Sr3DyMn2O8 (Amm2)

The starting structure is Materials Project mp-1218420.

VASP relaxed the atoms and the lattice in PBE+U, with PBE PAW potentials (O, Mn_pv, Sr_sv, Dy_3), a 520 eV cutoff, Gaussian smearing of 0.05 eV, U = 3.9 eV on Mn d and 4×5×5 k-points along the computed cell's own vectors. r2SCAN was run once at that geometry, with no U, from the same starting spins. The spins are collinear and spin–orbit coupling is left out, so no moment has an orbital part. An atom's moment is the part within a sphere round it, so the atoms' moments needn't add up to the cell's. In a test, such moments on V to Ni lay typically 0.2 to 0.4 μB from measured ordered moments. In a test, a search of spin orders like the one below ended with antiparallel spins for three in four known antiferromagnets, and with parallel ones for seven in eight ferromagnets.

Computing times, on virtual CPUs of a shared Intel Xeon server
Method | k-points | Work | Runs | Total CPU time
PBE+U (VASP) | 4×5×5 | 1 cell of 14 atoms, relaxed | 6 | 2.6 h
r2SCAN (VASP) | 4×5×5 | 1 cell of 14 atoms, fixed geometry | 1 | 27 min
A total includes any relaxation, mostly from another method's geometry, and further runs for band edges, spin states, other properties or references, whose cells and meshes can differ.

A machine-learned potential finds that the relaxed structure, once disturbed, distorts and gains about 12 meV per atom or more. The 4f electrons of Dy are frozen in the core, as in Dy³⁺, so no computed moment includes theirs. By Hund's rules the free ion has 10 μB, from spin and orbit together, and a crystal's field can lower that. In a metal, r2SCAN tends to overstate moments. The PBE+U formation energy is against the pure elements, each relaxed by the same method but with no U on Mn. It includes the fitted corrections of Wang et al. (2021) that the Materials Project uses: −0.687 eV for each O and −1.668 eV for each Mn. In a test on known compounds, such values lay typically 0.05 eV per atom from measured enthalpies, and over 0.18 in one case of ten. It doesn't show whether the crystal is stable against other compounds.

The crystal is orthorhombic (Amm2). Its 14-atom cell in extended XYZ format, in Å:
14
Lattice="5.5079 0 0 0 2.7473 6.1337 0 -2.7473 6.1337" pbc="T T T"
O 4.072 -1.412 6.212
O 1.436 1.412 6.212
O 4.072 1.412 6.212
O 1.436 -1.412 6.212
O 0 0 10.342
O 2.754 0 3.94
O 2.754 0 8.087
O 0 0 1.975
Mn 2.754 0 6.134
Mn 0 0 0.007
Sr 0 0 7.919
Sr 0 0 4.374
Sr 2.754 0 10.476
Dy 2.754 0 1.637

Spin moments in μB, without the 4f electrons of Dy, in the same order of atoms:
PBE+U: −0.04 −0.04 −0.04 −0.04 −0.03 −0.03 −0.08 −0.04 3.57 3.54 0.00 0.00 0.00 0.02
r2SCAN: 0.02 0.02 0.02 0.02 0.01 0.00 −0.03 −0.01 3.36 3.33 0.00 0.00 0.00 0.02

Property | Method and value
Net spin moment of the 14-atom cell, without the 4f electrons of Dy | PBE+U gives 7.00 μB, r2SCAN gives 6.99 μB
Formation energy | PBE+U gives −2.875 eV/atom
Volume | PBE+U gives 13.26 Å³ per atom

In PBE+U the state given has parallel spins, and no gap or one of under 0.1 eV. Its spins started with sizes of 5 μB on Mn. The crystal was first relaxed from a start with parallel spins, and two other patterns of signs were then tried at that geometry. The first state is the one given. The nearest other had antiparallel spins that cancel, and lay 2 meV per atom of Mn above it. So small a difference leaves the true order open. The relaxation kept the symmetry of the atoms and their starting spins. Any distortions of under 0.02 Å were then averaged out.